Relaxed structures: PtCu3Al3

In PtCu3Al3, one Al atom in 12 (next to 9 Al and 3 Pt) was replaced by Zn or Hg. All runs used one cell of 28 atoms, in which the atoms and the lattice relaxed.

Zn substituting for Al (next to 9 Al and 3 Pt) in PtCu3Al3 (R3m), 1 in 12, relaxed in r2SCAN:
{"group": "R3m", "cell": {"a": 5.548, "c": 43.226}, "sites": [["Al", "3a", 0, 0, 0.1443], ["Al", "3a", 0, 0, 0.7171], ["Al", "9b", 0, 0.5, 0.144], ["Al", "9b", 0.1673, 0.3347, 0.3308], ["Al", "9b", 0.1673, 0.3347, 0.0506], ["Cu", "3a", 0, 0, 0.4303], ["Cu", "3a", 0, 0, 0.5687], ["Cu", "3a", 0, 0, 0.8568], ["Cu", "9b", 0.167, 0.334, 0.9016], ["Cu", "9b", 0.167, 0.334, 0.7636], ["Cu", "9b", 0.1677, 0.3353, 0.1902], ["Pt", "3a", 0, 0, 0.2851], ["Pt", "9b", 0.1673, 0.3345, 0.6181], ["Zn", "3a", 0, 0, 0.0007]]}

Zn substituting for Al (next to 9 Al and 3 Pt) in PtCu3Al3 (R3m), 1 in 12, relaxed in PBEsol:
{"group": "R3m", "cell": {"a": 5.537, "c": 43.091}, "sites": [["Al", "3a", 0, 0, 0.1444], ["Al", "3a", 0, 0, 0.7174], ["Al", "9b", 0, 0.5, 0.1441], ["Al", "9b", 0.1672, 0.3344, 0.0508], ["Al", "9b", 0.1673, 0.3346, 0.3307], ["Cu", "3a", 0, 0, 0.4305], ["Cu", "3a", 0, 0, 0.5687], ["Cu", "3a", 0, 0, 0.8569], ["Cu", "9b", 0.1669, 0.3338, 0.9016], ["Cu", "9b", 0.1671, 0.3342, 0.7637], ["Cu", "9b", 0.1677, 0.3353, 0.1903], ["Pt", "3a", 0, 0, 0.2847], ["Pt", "9b", 0.1673, 0.3346, 0.6178], ["Zn", "3a", 0, 0, 0.0006]]}

Hg substituting for Al (next to 9 Al and 3 Pt) in PtCu3Al3 (R3m), 1 in 12, relaxed in r2SCAN:
{"group": "R3m", "cell": {"a": 5.579, "c": 43.57}, "sites": [["Al", "3a", 0, 0, 0.2831], ["Al", "3a", 0, 0, 0.8558], ["Al", "9b", 0.0008, 0.5004, 0.8556], ["Al", "9b", 0.0038, 0.5019, 0.0037], ["Al", "9b", 0.0099, 0.505, 0.2807], ["Cu", "3a", 0, 0, 0.1431], ["Cu", "3a", 0, 0, 0.4323], ["Cu", "3a", 0, 0, 0.5679], ["Cu", "9b", 0.0008, 0.5004, 0.1434], ["Cu", "9b", 0.0053, 0.5027, 0.4324], ["Cu", "9b", 0.1673, 0.3346, 0.9025], ["Hg", "3a", 0, 0, 0.9963], ["Pt", "3a", 0, 0, 0.715], ["Pt", "9b", 0.1671, 0.3342, 0.0506]]}

Hg substituting for Al (next to 9 Al and 3 Pt) in PtCu3Al3 (R3m), 1 in 12, relaxed in PBEsol:
{"group": "R3m", "cell": {"a": 5.566, "c": 43.437}, "sites": [["Al", "3a", 0, 0, 0.1443], ["Al", "3a", 0, 0, 0.7171], ["Al", "9b", 0.1671, 0.3342, 0.4779], ["Al", "9b", 0.1684, 0.3368, 0.3295], ["Al", "9b", 0.1713, 0.3427, 0.0528], ["Cu", "3a", 0, 0, 0.4323], ["Cu", "3a", 0, 0, 0.5677], ["Cu", "3a", 0, 0, 0.857], ["Cu", "9b", 0.0015, 0.5007, 0.431], ["Cu", "9b", 0.167, 0.3339, 0.19], ["Cu", "9b", 0.1691, 0.3381, 0.9009], ["Hg", "3a", 0, 0, 0.0034], ["Pt", "3a", 0, 0, 0.2845], ["Pt", "9b", 0.0007, 0.5003, 0.2825]]}
